Triclinic Mg2Pb6Te5SSe2 from first principles

This crystal was modelled from MgPb3S3Se (Cm; itself made from PbS by substitution) by replacing 83.3% of the S by Te in an ordered pattern.

How was it computed?
Structure relaxed by PBEsol in the program VASP. Also run on that structure: the hybrid HSE06 (VASP).

Computing times, on virtual CPUs of a shared Intel Xeon server
Method | k-points | One run
PBEsol (VASP) | 4×4×4 | not given
r2SCAN (GPAW) | 4×4×4 | 42 min on 8 CPUs
Hartree-Fock (VASP) | 2×2×2 | not given
HSE06 (VASP) | 2×2×2 | not given
One run is the wall time to compute the 16-atom cell from scratch, at fixed geometry with those k-points, plus any analysis of its bands, orbitals and charges, which differs between methods.

Spin-orbit coupling is left out of the properties listed below, though the crystal holds Pb and Te. The formation energy's elemental references include the S8 molecule.

Where are the atoms?
The crystal is triclinic, P1 (No. 1), with a = 7.550 Å, b = 8.734 Å, c = 8.744 Å, α = 60.4°, β = 89.5°, γ = 72.4°. Its sites are Mg (0.514, 0.543, 0.213), (0.513, 0.959, 0.798); Te (0.748, 0.262, 0.136), (0.749, 0.759, 0.634), (0.706, 0.249, 0.605), (0.242, 0.239, 0.862), (0.253, 0.734, 0.361); S (0.719, 0.751, 0.109); Se (0.276, 0.754, 0.889), (0.267, 0.247, 0.380); Pb (0.982, 0.998, 0.987), (0.987, 0.491, 0.489), (0.015, 0.503, 0.024), (0.033, 0.005, 0.506), (0.498, 0.508, 0.751), (0.499, 0.999, 0.254).

What is known of its stability?
At 0 K, the machine-learned potential MACE-MPA-0 finds no imaginary vibration in a supercell of 64 atoms. Its PBEsol energy of mixing from MgPb3S3Se and MgPb3Te3Se in the Cm structure is +10 meV/atom.

What does the calculation predict?
Property | Method and value
Band gap (eV) | PBEsol gives 0.59, HSE06 gives 1.09
Formation energy (eV/atom) | PBEsol gives −0.544
Volume per atom (Å³) | PBEsol gives 29.43

In PBEsol the gap is indirect; the valence edge is mainly Te p and Pb s. Hartree-Fock typically makes a semiconductor's gap 5.9 eV too wide. Hartree-Fock in the program VASP disagrees on the band gap, giving 5.40 eV. The machine-learned potential MACE-MPA-0 disagrees on the volume per atom, giving 31.66 Å³.